Relaxed structures: Mg4GeSiO8

A uniaxial stress strained Mg4GeSiO8 along [0001]. Positive strain is tensile. The atoms and the rest of the lattice relaxed, so that the only stress is the imposed one.

Mg4GeSiO8 (P3m1), -1.6% uniaxial strain along [0001], relaxed in PBEsol (VASP):
{"group": "P3m1", "cell": {"a": 5.994, "c": 4.793}, "sites": [["Ge", "1c", "2/3", "1/3", 0.0632], ["Mg", "1a", 0, 0, 0.0067], ["Mg", "3d", 0.0037, 0.5019, 0.4974], ["O", "1b", "1/3", "2/3", 0.2674], ["O", "1c", "2/3", "1/3", 0.7041], ["O", "3d", 0.1887, 0.3773, 0.7791], ["O", "3d", 0.3606, 0.1803, 0.2337], ["Si", "1b", "1/3", "2/3", 0.9281]]}

Mg4GeSiO8 (P3m1), -0.8% uniaxial strain along [0001], relaxed in PBEsol (VASP):
{"group": "P3m1", "cell": {"a": 5.981, "c": 4.832}, "sites": [["Ge", "1c", "2/3", "1/3", 0.0628], ["Mg", "1a", 0, 0, 0.0068], ["Mg", "3d", 0.0036, 0.5018, 0.4973], ["O", "1b", "1/3", "2/3", 0.2656], ["O", "1c", "2/3", "1/3", 0.7057], ["O", "3d", 0.1885, 0.377, 0.7791], ["O", "3d", 0.3606, 0.1803, 0.2338], ["Si", "1b", "1/3", "2/3", 0.9283]]}

Mg4GeSiO8 (P3m1), +0.8% uniaxial strain along [0001], relaxed in PBEsol (VASP):
{"group": "P3m1", "cell": {"a": 5.957, "c": 4.91}, "sites": [["Ge", "1c", "2/3", "1/3", 0.0621], ["Mg", "1a", 0, 0, 0.0072], ["Mg", "3d", 0.0034, 0.5017, 0.4973], ["O", "1b", "1/3", "2/3", 0.2622], ["O", "1c", "2/3", "1/3", 0.7089], ["O", "3d", 0.1882, 0.3765, 0.7792], ["O", "3d", 0.3605, 0.1803, 0.2339], ["Si", "1b", "1/3", "2/3", 0.9284]]}

Mg4GeSiO8 (P3m1), +1.6% uniaxial strain along [0001], relaxed in PBEsol (VASP):
{"group": "P3m1", "cell": {"a": 5.946, "c": 4.949}, "sites": [["Ge", "1c", "2/3", "1/3", 0.0618], ["Mg", "1a", 0, 0, 0.0074], ["Mg", "3d", 0.0032, 0.5016, 0.4972], ["O", "1b", "1/3", "2/3", 0.2605], ["O", "1c", "2/3", "1/3", 0.7105], ["O", "3d", 0.1881, 0.3762, 0.7793], ["O", "3d", 0.3605, 0.1803, 0.234], ["Si", "1b", "1/3", "2/3", 0.9285]]}

Mg4GeSiO8 (P3m1), +1.6% uniaxial strain along [0001], other dimensions held, relaxed in PBEsol (VASP):
{"group": "P3m1", "cell": {"a": 5.968, "c": 4.949}, "sites": [["Ge", "1c", "2/3", "1/3", 0.062], ["Mg", "1a", 0, 0, 0.0079], ["Mg", "3d", 0.0033, 0.5016, 0.4973], ["O", "1b", "1/3", "2/3", 0.2604], ["O", "1c", "2/3", "1/3", 0.7104], ["O", "3d", 0.1885, 0.377, 0.7792], ["O", "3d", 0.3613, 0.1807, 0.2338], ["Si", "1b", "1/3", "2/3", 0.9282]]}
